Relaxed structures: HfZr2TiSi4

A uniaxial stress strained HfZr2TiSi4 along [001]. Positive strain is tensile. Indices refer to the conventional cell of the ordered crystal (Pm). The atoms and the rest of the lattice relaxed, so that the only stress is the imposed one.

HfZr2TiSi4 (Pm), relaxed in PBE (VASP):
{"group": "Pm", "cell": {"a": 6.892, "b": 3.763, "c": 10.451, "beta": 90.47}, "sites": [["Hf", "1a", 0.1797, 0, 0.5657], ["Hf", "1b", 0.8252, 0.5, 0.4397], ["Si", "1a", 0.0424, 0, 0.3214], ["Si", "1a", 0.0487, 0, 0.8165], ["Si", "1a", 0.5338, 0, 0.9186], ["Si", "1a", 0.5453, 0, 0.4377], ["Si", "1b", 0.4551, 0.5, 0.0624], ["Si", "1b", 0.4658, 0.5, 0.5813], ["Si", "1b", 0.9533, 0.5, 0.6809], ["Si", "1b", 0.9558, 0.5, 0.1814], ["Ti", "1a", 0.6819, 0, 0.6869], ["Ti", "1b", 0.3189, 0.5, 0.8112], ["Zr", "1a", 0.1737, 0, 0.0613], ["Zr", "1a", 0.6721, 0, 0.1866], ["Zr", "1b", 0.3271, 0.5, 0.3153], ["Zr", "1b", 0.8212, 0.5, 0.9331]]}

HfZr2TiSi4 (Pm), -2% uniaxial strain along [001], relaxed in PBE (VASP):
{"group": "Pm", "cell": {"a": 6.931, "b": 3.777, "c": 10.242, "beta": 90.5}, "sites": [["Hf", "1a", 0.1829, 0, 0.5665], ["Hf", "1b", 0.8222, 0.5, 0.4388], ["Si", "1a", 0.0413, 0, 0.3221], ["Si", "1a", 0.0463, 0, 0.8173], ["Si", "1a", 0.5326, 0, 0.9175], ["Si", "1a", 0.5446, 0, 0.4373], ["Si", "1b", 0.4556, 0.5, 0.0628], ["Si", "1b", 0.4671, 0.5, 0.5824], ["Si", "1b", 0.9557, 0.5, 0.6802], ["Si", "1b", 0.9568, 0.5, 0.1806], ["Ti", "1a", 0.6855, 0, 0.686], ["Ti", "1b", 0.3153, 0.5, 0.8122], ["Zr", "1a", 0.1763, 0, 0.0621], ["Zr", "1a", 0.6742, 0, 0.1857], ["Zr", "1b", 0.3251, 0.5, 0.316], ["Zr", "1b", 0.8184, 0.5, 0.9324]]}

HfZr2TiSi4 (Pm), -1% uniaxial strain along [001], relaxed in PBE (VASP):
{"group": "Pm", "cell": {"a": 6.91, "b": 3.77, "c": 10.346, "beta": 90.48}, "sites": [["Hf", "1a", 0.1812, 0, 0.566], ["Hf", "1b", 0.8238, 0.5, 0.4393], ["Si", "1a", 0.0419, 0, 0.3217], ["Si", "1a", 0.0476, 0, 0.8169], ["Si", "1a", 0.5332, 0, 0.9181], ["Si", "1a", 0.545, 0, 0.4375], ["Si", "1b", 0.4553, 0.5, 0.0626], ["Si", "1b", 0.4664, 0.5, 0.5818], ["Si", "1b", 0.9544, 0.5, 0.6806], ["Si", "1b", 0.9563, 0.5, 0.181], ["Ti", "1a", 0.6836, 0, 0.6865], ["Ti", "1b", 0.3172, 0.5, 0.8117], ["Zr", "1a", 0.175, 0, 0.0617], ["Zr", "1a", 0.6731, 0, 0.1862], ["Zr", "1b", 0.3262, 0.5, 0.3156], ["Zr", "1b", 0.8199, 0.5, 0.9328]]}

HfZr2TiSi4 (Pm), +1% uniaxial strain along [001], relaxed in PBE (VASP):
{"group": "Pm", "cell": {"a": 6.876, "b": 3.756, "c": 10.555, "beta": 90.47}, "sites": [["Hf", "1a", 0.1783, 0, 0.5653], ["Hf", "1b", 0.8264, 0.5, 0.4401], ["Si", "1a", 0.0427, 0, 0.3211], ["Si", "1a", 0.0497, 0, 0.8162], ["Si", "1a", 0.5342, 0, 0.919], ["Si", "1a", 0.5455, 0, 0.4379], ["Si", "1b", 0.4549, 0.5, 0.0622], ["Si", "1b", 0.4653, 0.5, 0.5809], ["Si", "1b", 0.9523, 0.5, 0.6812], ["Si", "1b", 0.9555, 0.5, 0.1817], ["Ti", "1a", 0.6803, 0, 0.6873], ["Ti", "1b", 0.3205, 0.5, 0.8108], ["Zr", "1a", 0.1726, 0, 0.0609], ["Zr", "1a", 0.6712, 0, 0.187], ["Zr", "1b", 0.328, 0.5, 0.3149], ["Zr", "1b", 0.8224, 0.5, 0.9334]]}

HfZr2TiSi4 (Pm), +2% uniaxial strain along [001], relaxed in PBE (VASP):
{"group": "Pm", "cell": {"a": 6.861, "b": 3.748, "c": 10.66, "beta": 90.46}, "sites": [["Hf", "1a", 0.1771, 0, 0.565], ["Hf", "1b", 0.8275, 0.5, 0.4406], ["Si", "1a", 0.043, 0, 0.3209], ["Si", "1a", 0.0506, 0, 0.8159], ["Si", "1a", 0.5345, 0, 0.9194], ["Si", "1a", 0.5456, 0, 0.4381], ["Si", "1b", 0.4549, 0.5, 0.0621], ["Si", "1b", 0.4649, 0.5, 0.5805], ["Si", "1b", 0.9514, 0.5, 0.6814], ["Si", "1b", 0.9553, 0.5, 0.1819], ["Ti", "1a", 0.6789, 0, 0.6878], ["Ti", "1b", 0.322, 0.5, 0.8102], ["Zr", "1a", 0.1717, 0, 0.0605], ["Zr", "1a", 0.6705, 0, 0.1874], ["Zr", "1b", 0.3288, 0.5, 0.3146], ["Zr", "1b", 0.8235, 0.5, 0.9337]]}

HfZr2TiSi4 (Pm), +2% uniaxial strain along [001], other dimensions held, relaxed in PBE (VASP):
{"group": "Pm", "cell": {"a": 6.892, "b": 3.763, "c": 10.66, "beta": 90.48}, "sites": [["Hf", "1a", 0.1775, 0, 0.5651], ["Hf", "1b", 0.827, 0.5, 0.4404], ["Si", "1a", 0.0429, 0, 0.3211], ["Si", "1a", 0.0503, 0, 0.816], ["Si", "1a", 0.5345, 0, 0.9193], ["Si", "1a", 0.5456, 0, 0.4379], ["Si", "1b", 0.455, 0.5, 0.0622], ["Si", "1b", 0.4648, 0.5, 0.5806], ["Si", "1b", 0.9516, 0.5, 0.6813], ["Si", "1b", 0.9554, 0.5, 0.1817], ["Ti", "1a", 0.6794, 0, 0.6875], ["Ti", "1b", 0.3214, 0.5, 0.8105], ["Zr", "1a", 0.1721, 0, 0.0606], ["Zr", "1a", 0.6709, 0, 0.1872], ["Zr", "1b", 0.3283, 0.5, 0.3148], ["Zr", "1b", 0.8231, 0.5, 0.9336]]}
